Computed properties of Ba2MgO3 (P-3m1)

Ba2MgO3 was modelled from Ca2MgO3 (P-3m1) by replacing Ca by Ba.

Method
We optimised the atoms and lattice with plane-wave HSE06 in VASP, keeping the symmetry. For comparison we relaxed it with r2SCAN (VASP) and the machine-learned potential MACE-MPA-0.

Computing times, on virtual CPUs of a shared Intel Xeon server
Method | k-points | One run
HSE06 (VASP) | 7×7×3 | not given
r2SCAN (VASP) | 8×8×3 | not given
rSCAN (Quantum ESPRESSO) | 8×8×3 | 6.3 min on 2 CPUs
PBE0 (VASP) | 5×5×2 | not given
MACE-MPA-0 | n/a | under 1 s on 1 CPU
One run is the wall time to compute the 6-atom cell from scratch, at fixed geometry with those k-points, plus any analysis of its bands, orbitals and charges, which differs between methods. Semilocal runs correct the energies, forces and stresses of HSE06 (VASP) for a coarse k-mesh, and a single run's time leaves them out.

A machine-learned potential finds that this structure, once disturbed, distorts and gains at least 96 meV per atom.

Properties
Band gap (eV): HSE06 gives 3.48, r2SCAN gives 2.50
Formation energy (eV/atom): HSE06 gives −2.376, r2SCAN gives −2.569, MACE-MPA-0 gives −2.388
Volume per atom (Å³): HSE06 gives 16.78, r2SCAN gives 16.87, MACE-MPA-0 gives 17.50
Harmonic-mean electron mass (m_e): r2SCAN gives 0.579
Harmonic-mean hole mass (m_e): r2SCAN gives 1.05
Highest TO phonon at Γ (cm⁻¹): MACE-MPA-0 gives 437

In HSE06 the gap is indirect.

Stability
At 0 K, PBEsol in the program Quantum ESPRESSO finds it unstable against strain, though local-orbital PBEsol+D3(BJ) in the program SIESTA finds no imaginary vibration at the zone centre.

Structure
data_Ba2MgO3
_symmetry_space_group_name_H-M 'P-3m1'
_symmetry_Int_Tables_number 164
_cell_length_a 3.591
_cell_length_b 3.591
_cell_length_c 9.012
_cell_angle_alpha 90
_cell_angle_beta 90
_cell_angle_gamma 120
loop_
_atom_site_label
_atom_site_fract_x
_atom_site_fract_y
_atom_site_fract_z
O1 0 0 0.5
O2 0.6667 0.3333 0.1256
Mg1 0 0 0
Ba1 0.3333 0.6667 0.3116